In2B3P2Sb3 (Imm2)

In2B3P2Sb3 was modelled from In2Ga3As2Sb3 (Imm2; itself made from GaSb by substitution) by replacing Ga by B, then replacing As by P.

Method
r2SCAN: meta-GGA DFT (our DFT code), gave the structure
PBEsol: plane-wave DFT (our DFT code), relaxed for itself

Computing times, on virtual CPUs of a shared AMD EPYC server
Method | k-points | One run
r2SCAN (our DFT code) | 8×8×8 | 2.9 min on 1 CPU
r2SCAN (VASP) | 8×8×8 | not given
PBEsol (our DFT code) | 8×8×8 | 1.7 min on 1 CPU
r2SCAN+SOC (our DFT code) | 8×8×8 | 6.5 min on 8 CPUs
SCAN+rVV10 (VASP) | 8×8×8 | not given
HSE06 (our DFT code) | 8×8×8 | 72 s on 16 CPUs
One run is the wall time to compute the 10-atom cell from scratch, at fixed geometry with those k-points, plus any analysis of its bands, orbitals and charges, which differs between methods.

The cell's proportions changed by 28% as it relaxed. A machine-learned potential finds that this structure, once disturbed, distorts and gains at least 26 meV per atom. The formation energy's elemental references include orthorhombic P. The density of states is a broadened average over interpolated bands, and can be 20% or more from the value at the Fermi level itself.

Properties
Property | Method and value
Formation energy (eV/atom) | r2SCAN gives 0.212, PBEsol gives 0.256
Volume per atom (Å³) | r2SCAN gives 21.96, PBEsol gives 20.89
Density of states at E_F (states/eV per atom) | r2SCAN gives 0.15, PBEsol gives 0.21

It has no band gap in r2SCAN, and the states at the Fermi level are mainly Sb p and In p. It has none in HSE06 either. With 11×11×11 k-points in place of 8×8×8, r2SCAN gives a density of states at E_F of 0.20 states/eV per atom. The machine-learned potential SevenNet-l3i5 has no result, as it relaxes the parent to another structure.

Stability
At 0 K, PBEsol finds it unstable against strain. In r2SCAN it is unstable against its elements.

Structure
The crystal is orthorhombic (Imm2). Its primitive cell in POSCAR format:
In2B3P2Sb3
1.0
0 -3.5485 0
-3.5242 0 0
1.7621 -1.7743 -17.5589
B P In Sb
3 2 2 3
Direct
0.9669 0.0331 0.0662
0.8081 0.1919 0.3837
0.2294 0.7706 0.5412
0.9387 0.5613 0.1225
0.3367 0.1633 0.3266
0.388 0.612 0.2239
0.615 0.385 0.7699
0.7673 0.7327 0.4653
0.1904 0.3096 0.6193
0.5093 0.9907 0.9814